Cs4CdNi3F12 (R-3m)

The starting structure is Materials Project mp-561567.

Method
VASP relaxed the atoms and the lattice in PBE+U, with PBE PAW potentials (F, Ni_pv, Cd, Cs_sv), a 520 eV cutoff, Gaussian smearing of 0.05 eV, U = 6.2 eV on Ni d and 4×4×4 k-points along the computed cell's own vectors. r2SCAN was run once at that geometry, with no U, from the same starting spins. The spins are collinear and spin–orbit coupling is left out, so no moment has an orbital part. An atom's moment is the part within a sphere round it, so the atoms' moments needn't add up to the cell's. In a test, such moments on V to Ni lay typically 0.2 to 0.4 μB from measured ordered moments. In a test, a search of spin orders like the one below ended with antiparallel spins for three in four known antiferromagnets, and with parallel ones for seven in eight ferromagnets.

Computing times, on virtual CPUs of a shared Intel Xeon server
Method | k-points | Work | Runs | Total CPU time
PBE+U (VASP) | 4×4×4 | 1 cell of 20 atoms, relaxed | 4 | 2.3 h
r2SCAN (VASP) | 4×4×4 | 1 cell of 20 atoms, fixed geometry | 1 | 98 min
A total includes any relaxation, mostly from another method's geometry, and further runs for band edges, spin states, other properties or references, whose cells and meshes can differ.

The PBE+U formation energy is against the pure elements, each relaxed by the same method but with no U on Ni. It includes the fitted corrections of Wang et al. (2021) that the Materials Project uses: −0.462 eV for each F and −2.541 eV for each Ni. In a test on known compounds, such values lay typically 0.05 eV per atom from measured enthalpies, and over 0.18 in one case of ten. It doesn't show whether the crystal is stable against other compounds.

Structure
The crystal is trigonal, R-3m (No. 166, hexagonal axes), with a = 6.301 Å, c = 30.436 Å. These and the sites are of the conventional cell, and the computed one has 20 atoms.

Element | Site | Position | Spin moment in PBE+U (μB) | Spin moment in r2SCAN (μB)
F | 18h | 0.0516, 0.5258, 0.1229 | 0.05 | 0.08
F | 18h | 0.1746, 0.3491, 0.0417 | 0.02 | 0.03
Ni | 6c | 0, 0, 0.4102 | 1.84 | 1.76
Ni | 3b | 0, 0, 1/2 | 1.82 | 1.74
Cd | 3a | 0, 0, 0 | 0.02 | 0.02
Cs | 6c | 0, 0, 0.2854 | 0.00 | 0.00
Cs | 6c | 0, 0, 0.1300 | 0.00 | 0.00

Results
Net spin moment of the 20-atom cell: PBE+U gives 6.00 μB, r2SCAN gives 6.00 μB
Formation energy: PBE+U gives −2.663 eV/atom
Volume: PBE+U gives 17.44 Å³ per atom

In PBE+U the state given has parallel spins, and a gap at the computed k-points. Its spins started with sizes of 3 μB on Ni. The crystal was first relaxed from a start with parallel spins, and two other patterns of signs were then tried at that geometry. The first state is the one given. The nearest other had antiparallel spins that don't cancel, with a net moment of 2.00 μB for this cell, and lay within 1 meV per atom of Ni of it, above or below. So small a difference leaves the true order open. The relaxation kept the symmetry of the atoms and their starting spins. Any distortions of under 0.02 Å were then averaged out.

Experiment
The measured lattice constant a is 6.21 Å (Dance et al., 1982), while PBE+U gives 6.301 Å. The measured lattice constant c is 30 Å (Dance et al., 1982), while PBE+U gives 30.436 Å.